Relaxed structures: Si3GeSn2

In Si3GeSn2, one Sn atom in 12 (site 1 of 4) was replaced by P, As or Sb. All runs used one cell of 36 atoms, in which the atoms and the lattice relaxed.

Si3GeSn2 (P3m1), relaxed in HSE06:
{"group": "P3m1", "cell": {"a": 4.105, "c": 20.576}, "sites": [["Ge", "1a", 0, 0, 0.4845], ["Ge", "1a", 0, 0, 0.6719], ["Si", "1a", 0, 0, 0.023], ["Si", "1a", 0, 0, 0.1381], ["Si", "1a", 0, 0, 0.3666], ["Si", "1b", "1/3", "2/3", 0.5209], ["Si", "1b", "1/3", "2/3", 0.6362], ["Si", "1b", "1/3", "2/3", 0.9896], ["Sn", "1a", 0, 0, 0.8002], ["Sn", "1b", "1/3", "2/3", 0.184], ["Sn", "1b", "1/3", "2/3", 0.3212], ["Sn", "1b", "1/3", "2/3", 0.8638]]}

P substituting for Sn (site 1 of 4) in Si3GeSn2 (P3m1), 1 in 12, relaxed in r2SCAN:
{"group": "P31m", "cell": {"a": 7.087, "c": 20.448}, "sites": [["Ge", "1a", 0, 0, 0.4852], ["Ge", "1a", 0, 0, 0.6786], ["Ge", "2b", "1/3", "2/3", 0.4868], ["Ge", "2b", "1/3", "2/3", 0.6722], ["P", "1a", 0, 0, 0.8016], ["Si", "1a", 0, 0, 0.0235], ["Si", "1a", 0, 0, 0.1388], ["Si", "1a", 0, 0, 0.3667], ["Si", "2b", "1/3", "2/3", 0.0192], ["Si", "2b", "1/3", "2/3", 0.1352], ["Si", "2b", "1/3", "2/3", 0.3684], ["Si", "3c", 0, 0.3284, 0.9875], ["Si", "3c", 0, 0.3314, 0.523], ["Si", "3c", 0, 0.3334, 0.6389], ["Sn", "2b", "1/3", "2/3", 0.8003], ["Sn", "3c", 0, 0.3127, 0.8598], ["Sn", "3c", 0, 0.3347, 0.3215], ["Sn", "3c", 0, 0.3357, 0.1831]]}

P substituting for Sn (site 1 of 4) in Si3GeSn2 (P3m1), 1 in 12, relaxed in PBEsol:
{"group": "P31m", "cell": {"a": 7.068, "c": 20.348}, "sites": [["Ge", "1a", 0, 0, 0.3209], ["Ge", "1a", 0, 0, 0.5148], ["Ge", "2b", "1/3", "2/3", 0.3284], ["Ge", "2b", "1/3", "2/3", 0.5124], ["P", "1a", 0, 0, 0.1987], ["Si", "1a", 0, 0, 0.6336], ["Si", "1a", 0, 0, 0.861], ["Si", "1a", 0, 0, 0.9765], ["Si", "2b", "1/3", "2/3", 0.6312], ["Si", "2b", "1/3", "2/3", 0.8653], ["Si", "2b", "1/3", "2/3", 0.9816], ["Si", "3c", 0, 0.6674, 0.3608], ["Si", "3c", 0, 0.6693, 0.477], ["Si", "3c", 0, 0.6718, 0.0121], ["Sn", "2b", "1/3", "2/3", 0.2], ["Sn", "3c", 0, 0.6637, 0.817], ["Sn", "3c", 0, 0.6648, 0.6786], ["Sn", "3c", 0, 0.6876, 0.14]]}

P substituting for Sn (site 1 of 4) in Si3GeSn2 (P3m1), 1 in 12, relaxed in HSE06:
{"group": "P31m", "cell": {"a": 7.085, "c": 20.401}, "sites": [["Ge", "1a", 0, 0, 0.3211], ["Ge", "1a", 0, 0, 0.5148], ["Ge", "2b", "1/3", "2/3", 0.3277], ["Ge", "2b", "1/3", "2/3", 0.513], ["P", "1a", 0, 0, 0.198], ["Si", "1a", 0, 0, 0.6336], ["Si", "1a", 0, 0, 0.8611], ["Si", "1a", 0, 0, 0.9766], ["Si", "2b", "1/3", "2/3", 0.6319], ["Si", "2b", "1/3", "2/3", 0.8648], ["Si", "2b", "1/3", "2/3", 0.981], ["Si", "3c", 0, 0.6666, 0.3609], ["Si", "3c", 0, 0.6687, 0.477], ["Si", "3c", 0, 0.6716, 0.0125], ["Sn", "2b", "1/3", "2/3", 0.1995], ["Sn", "3c", 0, 0.6643, 0.8171], ["Sn", "3c", 0, 0.6652, 0.6786], ["Sn", "3c", 0, 0.6874, 0.1402]]}

As substituting for Sn (site 1 of 4) in Si3GeSn2 (P3m1), 1 in 12, relaxed in r2SCAN:
{"group": "P31m", "cell": {"a": 7.097, "c": 20.533}, "sites": [["As", "1a", 0, 0, 0.8012], ["Ge", "1a", 0, 0, 0.485], ["Ge", "1a", 0, 0, 0.6746], ["Ge", "2b", "1/3", "2/3", 0.4857], ["Ge", "2b", "1/3", "2/3", 0.6719], ["Si", "1a", 0, 0, 0.0236], ["Si", "1a", 0, 0, 0.1387], ["Si", "1a", 0, 0, 0.3669], ["Si", "2b", "1/3", "2/3", 0.0209], ["Si", "2b", "1/3", "2/3", 0.1364], ["Si", "2b", "1/3", "2/3", 0.3678], ["Si", "3c", 0, 0.3301, 0.9886], ["Si", "3c", 0, 0.3325, 0.5221], ["Si", "3c", 0, 0.3344, 0.6375], ["Sn", "2b", "1/3", "2/3", 0.8], ["Sn", "3c", 0, 0.3209, 0.8615], ["Sn", "3c", 0, 0.3341, 0.3215], ["Sn", "3c", 0, 0.3349, 0.1836]]}

As substituting for Sn (site 1 of 4) in Si3GeSn2 (P3m1), 1 in 12, relaxed in PBEsol:
{"group": "P31m", "cell": {"a": 7.076, "c": 20.437}, "sites": [["As", "1a", 0, 0, 0.1993], ["Ge", "1a", 0, 0, 0.3254], ["Ge", "1a", 0, 0, 0.5148], ["Ge", "2b", "1/3", "2/3", 0.3286], ["Ge", "2b", "1/3", "2/3", 0.5137], ["Si", "1a", 0, 0, 0.6332], ["Si", "1a", 0, 0, 0.8614], ["Si", "1a", 0, 0, 0.9766], ["Si", "2b", "1/3", "2/3", 0.632], ["Si", "2b", "1/3", "2/3", 0.864], ["Si", "2b", "1/3", "2/3", 0.9797], ["Si", "3c", 0, 0.666, 0.3623], ["Si", "3c", 0, 0.6679, 0.478], ["Si", "3c", 0, 0.6699, 0.0108], ["Sn", "2b", "1/3", "2/3", 0.2002], ["Sn", "3c", 0, 0.6649, 0.8165], ["Sn", "3c", 0, 0.6657, 0.6787], ["Sn", "3c", 0, 0.6792, 0.138]]}

As substituting for Sn (site 1 of 4) in Si3GeSn2 (P3m1), 1 in 12, relaxed in HSE06:
{"group": "P31m", "cell": {"a": 7.095, "c": 20.481}, "sites": [["As", "1a", 0, 0, 0.8015], ["Ge", "1a", 0, 0, 0.4851], ["Ge", "1a", 0, 0, 0.6747], ["Ge", "2b", "1/3", "2/3", 0.4859], ["Ge", "2b", "1/3", "2/3", 0.6721], ["Si", "1a", 0, 0, 0.0234], ["Si", "1a", 0, 0, 0.1387], ["Si", "1a", 0, 0, 0.3666], ["Si", "2b", "1/3", "2/3", 0.0207], ["Si", "2b", "1/3", "2/3", 0.1364], ["Si", "2b", "1/3", "2/3", 0.3675], ["Si", "3c", 0, 0.3302, 0.9887], ["Si", "3c", 0, 0.3325, 0.5221], ["Si", "3c", 0, 0.3346, 0.6377], ["Sn", "2b", "1/3", "2/3", 0.8004], ["Sn", "3c", 0, 0.3207, 0.8615], ["Sn", "3c", 0, 0.3341, 0.3213], ["Sn", "3c", 0, 0.3348, 0.1834]]}

Sb substituting for Sn (site 1 of 4) in Si3GeSn2 (P3m1), 1 in 12, relaxed in r2SCAN:
{"group": "P31m", "cell": {"a": 7.125, "c": 20.598}, "sites": [["Ge", "1a", 0, 0, 0.3312], ["Ge", "1a", 0, 0, 0.5152], ["Ge", "2b", "1/3", "2/3", 0.3294], ["Ge", "2b", "1/3", "2/3", 0.5153], ["Sb", "1a", 0, 0, 0.1992], ["Si", "1a", 0, 0, 0.633], ["Si", "1a", 0, 0, 0.8617], ["Si", "1a", 0, 0, 0.9766], ["Si", "2b", "1/3", "2/3", 0.633], ["Si", "2b", "1/3", "2/3", 0.862], ["Si", "2b", "1/3", "2/3", 0.9769], ["Si", "3c", 0, 0.6641, 0.3643], ["Si", "3c", 0, 0.6665, 0.4793], ["Si", "3c", 0, 0.6676, 0.0092], ["Sn", "2b", "1/3", "2/3", 0.201], ["Sn", "3c", 0, 0.6614, 0.1355], ["Sn", "3c", 0, 0.6664, 0.816], ["Sn", "3c", 0, 0.6667, 0.6785]]}

Sb substituting for Sn (site 1 of 4) in Si3GeSn2 (P3m1), 1 in 12, relaxed in PBEsol:
{"group": "P31m", "cell": {"a": 7.101, "c": 20.513}, "sites": [["Ge", "1a", 0, 0, 0.3315], ["Ge", "1a", 0, 0, 0.5149], ["Ge", "2b", "1/3", "2/3", 0.3302], ["Ge", "2b", "1/3", "2/3", 0.5149], ["Sb", "1a", 0, 0, 0.1993], ["Si", "1a", 0, 0, 0.633], ["Si", "1a", 0, 0, 0.8618], ["Si", "1a", 0, 0, 0.9769], ["Si", "2b", "1/3", "2/3", 0.6329], ["Si", "2b", "1/3", "2/3", 0.8621], ["Si", "2b", "1/3", "2/3", 0.9772], ["Si", "3c", 0, 0.6645, 0.3643], ["Si", "3c", 0, 0.6667, 0.4795], ["Si", "3c", 0, 0.6674, 0.0084], ["Sn", "2b", "1/3", "2/3", 0.2017], ["Sn", "3c", 0, 0.6606, 0.1349], ["Sn", "3c", 0, 0.6664, 0.816], ["Sn", "3c", 0, 0.6666, 0.6786]]}

Sb substituting for Sn (site 1 of 4) in Si3GeSn2 (P3m1), 1 in 12, relaxed in HSE06:
{"group": "P31m", "cell": {"a": 7.124, "c": 20.536}, "sites": [["Ge", "1a", 0, 0, 0.4849], ["Ge", "1a", 0, 0, 0.6691], ["Ge", "2b", "1/3", "2/3", 0.4849], ["Ge", "2b", "1/3", "2/3", 0.6709], ["Sb", "1a", 0, 0, 0.8011], ["Si", "1a", 0, 0, 0.0232], ["Si", "1a", 0, 0, 0.1385], ["Si", "1a", 0, 0, 0.3667], ["Si", "2b", "1/3", "2/3", 0.0228], ["Si", "2b", "1/3", "2/3", 0.1381], ["Si", "2b", "1/3", "2/3", 0.3667], ["Si", "3c", 0, 0.3323, 0.9906], ["Si", "3c", 0, 0.3335, 0.5208], ["Si", "3c", 0, 0.336, 0.6361], ["Sn", "2b", "1/3", "2/3", 0.7995], ["Sn", "3c", 0, 0.3334, 0.3214], ["Sn", "3c", 0, 0.3336, 0.1838], ["Sn", "3c", 0, 0.3381, 0.8641]]}
